Crystal record: Y3Ag4InO8 (R-3m)

This crystal was built from Y3Ag4InS8 (C2/m) by replacing S by O.

Method
The geometry is from PBEsol (our DFT code, 420 eV cutoff) under symmetry constraints. Single-point runs followed with the hybrid HSE06 (our DFT code) and r2SCAN (VASP). Values from the machine-learned potential MACE-MPA-0 follow a separate relaxation.

Computing times, on virtual CPUs of a shared Intel Xeon server
Method | k-points | One run
PBEsol (our DFT code) | 5×5×5 | 90 s on 1 CPU
r2SCAN (VASP) | 5×5×5 | not given
HSE06 (our DFT code) | 3×3×3 | 2.2 min on 2 CPUs
M05 (VASP) | 3×3×3 | not given
MACE-MPA-0 | n/a | under 1 s on 1 CPU
One run is the wall time to compute the 16-atom cell from scratch, at fixed geometry with those k-points, plus any analysis of its bands, orbitals and charges, which differs between methods.

Structure
{"space_group": "R-3m (No. 166, hexagonal axes)", "abc_angstrom": [6.888, 6.888, 18.476], "angles": [90, 90, 120], "sites": [["O", "6c", 0, 0, 0.1108], ["O", "18h", 0.0082, 0.5041, 0.1102], ["Y", "9d", 0, 0.5, 0.5], ["Ag", "3a", 0, 0, 0], ["Ag", "9e", 0, 0.5, 0], ["In", "3b", 0, 0, 0.5]]}

Y has 6 O at 2.24 to 2.27 Å; In has 6 O at 2.20 Å.

Properties
Property | Method and value
Band gap (eV) | PBEsol gives 1.83, HSE06 gives 3.17, r2SCAN gives 2.27
Formation energy (eV/atom) | PBEsol gives −1.975, MACE-MPA-0 gives −2.074
Volume per atom (Å³) | PBEsol gives 15.82, MACE-MPA-0 gives 16.78
Bulk modulus (GPa) | PBEsol gives 117, MACE-MPA-0 gives 97
Harmonic-mean electron mass (m_e) | PBEsol gives 0.554, r2SCAN gives 0.560
Long-wavelength refractive index | PBEsol gives 2.30
Shear modulus (GPa) | PBEsol gives 30, MACE-MPA-0 gives 30

In PBEsol the gap is nearly direct; the valence edge is mainly Ag d and O p. M05 typically makes a semiconductor's gap 0.8 eV too wide. The hybrid M05 in the program VASP disagrees on the band gap, giving 4.27 eV.

Stability
At 0 K, PBEsol finds a vibration that is very soft or unstable.